Computed properties of Sc8Ir4ZnIn (C2/m)

This crystal was derived from Sc4Ir2In (R-3m) by replacing 50% of the In by Zn in an ordered pattern.

VASP relaxed the cell in r2SCAN, with PBE PAW potentials (Sc_sv, Zn, In_d, Ir), a 450 eV cutoff, Gaussian smearing of 0.1 eV. That geometry also served for r2SCAN-L (VASP). A copy was also relaxed with PBEsol (Quantum ESPRESSO) and the machine-learned potential PET-OMat-S.

Computing times, on virtual CPUs of a shared Intel Xeon server
Method | k-points | One run
r2SCAN (VASP) | 7×7×4 | not given
r2SCAN (GPAW) | 7×7×4 | 2.9 h on 8 CPUs
PBEsol (Quantum ESPRESSO) | 7×7×4 | not given
r2SCAN-L (VASP) | 7×7×4 | not given
PET-OMat-S | n/a | under 1 s on 1 CPU
One run is the wall time to compute the 14-atom cell from scratch, at fixed geometry with those k-points, plus any analysis of its bands, orbitals and charges, which differs between methods.

r2SCAN-L is an orbital-free form of r2SCAN, which takes the density's Laplacian in place of the kinetic energy density. The density of states is a broadened average over interpolated bands, and can be 20% or more from the value at the Fermi level itself.

The crystal is monoclinic (C2/m). Its primitive cell in fractional coordinates:
a, b, c = 4.628, 7.829, 8.04 Å; α, β, γ = 99.85°, 90°, 107.19°
Sc 0.3014 0.6027 0.4357
Sc 0.8046 0.6091 0.9324
Sc 0.6986 0.3973 0.5643
Sc 0.1954 0.3909 0.0676
Sc 0.9224 0.8449 0.2998
Sc 0.4261 0.8522 0.8152
Sc 0.0776 0.1551 0.7002
Sc 0.5739 0.1478 0.1848
Zn 0 0 0
In 0.5 0 0.5
Ir 0.119 0.238 0.374
Ir 0.6212 0.2425 0.8737
Ir 0.881 0.762 0.626
Ir 0.3788 0.7575 0.1263

Property | r2SCAN | PBEsol | PET-OMat-S | r2SCAN-L
Formation energy (eV/atom) | −0.830 | −0.708 | −0.731 | n/a
Volume per atom (Å³) | 19.56 | 18.97 | 19.79 | n/a
Bulk modulus (GPa) | n/a | n/a | 106 | n/a
Density of states within 0.4 eV of E_F (states/eV per atom) | 0.59 | 0.66 | n/a | 0.64

It has no band gap in r2SCAN.

At 0 K, PET-OMat-S finds no imaginary vibration in a supercell of 28 atoms. Its r2SCAN energy of mixing from Sc4Ir2In and Sc4Ir2Zn in the R-3m structure is +6 meV/atom.